Computed properties of TiRuPtAl (F-43m)

This crystal was modelled from TiRuRhAl (F-43m) by replacing Rh by Pt.

How was it computed?
r2SCAN: meta-GGA DFT (VASP), gave the structure
HSE06: hybrid DFT (VASP), at the r2SCAN geometry
PBEsol: plane-wave DFT (VASP), relaxed for itself

Computing times, on virtual CPUs of a shared Intel Xeon server
Method | k-points | One run
r2SCAN (VASP) | 10×10×10 | 1.8 min on 1 CPU
PBEsol (VASP) | 10×10×10 | 22 s on 1 CPU
r2SCAN+SOC (VASP) | 10×10×10 | 14 min on 1 CPU
MS2 (VASP) | 10×10×10 | 2.1 min on 1 CPU
mTASK (VASP) | 10×10×10 | 11 min on 1 CPU
HSE06 (VASP) | 8×8×8 | 19 min on 4 CPUs
RPA@r2SCAN (VASP) | n/a | 43 min on 8 CPUs
One run is the wall time to compute the 4-atom cell from scratch, at fixed geometry with those k-points, plus any analysis of its bands, orbitals and charges, which differs between methods. HSE06 (VASP) takes its exact exchange from every second k-point along each axis. The RPA's time for a cell covers about twenty starts of its program, on the primitive cell and several k-meshes, which count as one run.

A machine-learned potential finds that this structure, once disturbed, distorts and gains at least 40 meV per atom. The Fermi velocity is from interpolated bands, which at times puts it 10 to 20% too low. HSE06 tends to make a metal's bands too wide and its moments too large, so a GGA is often nearer to measurement. The density of states is a broadened average over interpolated bands, and can be 20% or more from the value at the Fermi level itself.

Where are the atoms?
data_TiRuPtAl
_symmetry_space_group_name_H-M 'F-43m'
_symmetry_Int_Tables_number 216
_cell_length_a 6.132
_cell_length_b 6.132
_cell_length_c 6.132
_cell_angle_alpha 90
_cell_angle_beta 90
_cell_angle_gamma 90
loop_
_atom_site_label
_atom_site_fract_x
_atom_site_fract_y
_atom_site_fract_z
Al1 0 0 0.5
Ti1 0 0 0
Ru1 0.25 0.25 0.25
Pt1 0.25 0.25 0.75

What does the calculation predict?
Property | r2SCAN | HSE06 | PBEsol
Formation energy (eV/atom) | −0.942 | n/a | −0.851
Volume per atom (Å³) | 14.41 | n/a | 14.19
Density of states at E_F (states/eV per atom) | 0.89 | 0.63 | 0.95
Highest phonon at Γ (cm⁻¹) | n/a | n/a | 305
Mean Fermi velocity (10⁵ m/s) | 2.6 | 4.3 | 2.5

It has no band gap in r2SCAN, and the states at the Fermi level are mainly Ru d, Ti d and Pt d. It has none in HSE06 either.

What is known of its stability?
At 0 K, PBEsol finds it unstable against strain. The RPA's numerical error is about 5 meV per atom in a crystal with a clear gap and 15 in one without, or at times three times that, so it doesn't resolve smaller differences. In RPA@r2SCAN (VASP), at the r2SCAN geometry, this crystal's formation energy from the elements is −0.864 eV/atom.